Relaxed structures: ZnSiN2

In ZnSiN2, every Zn atom was replaced by Mg or Cd. Each began in the structure of ZnSiN2, and the atoms and the lattice relaxed within its symmetry.

CdSiN2 (R3m), relaxed in PBEsol (VASP):
{"group": "R3m", "cell": {"a": 3.133, "c": 17.129}, "sites": [["Cd", "3a", 0, 0, 0.8933], ["N", "3a", 0, 0, 0.2945], ["N", "3a", 0, 0, 0.7603], ["Si", "3a", 0, 0, 0.3897]]}

CdSiN2 (R3m), held on the lattice of ZnSiN2, relaxed in PBEsol (VASP):
{"group": "R3m", "cell": {"a": 3.058, "c": 15.501}, "sites": [["Cd", "3a", 0, 0, 0.9425], ["N", "3a", 0, 0, 0.0763], ["N", "3a", 0, 0, 0.543], ["Si", "3a", 0, 0, 0.4409]]}
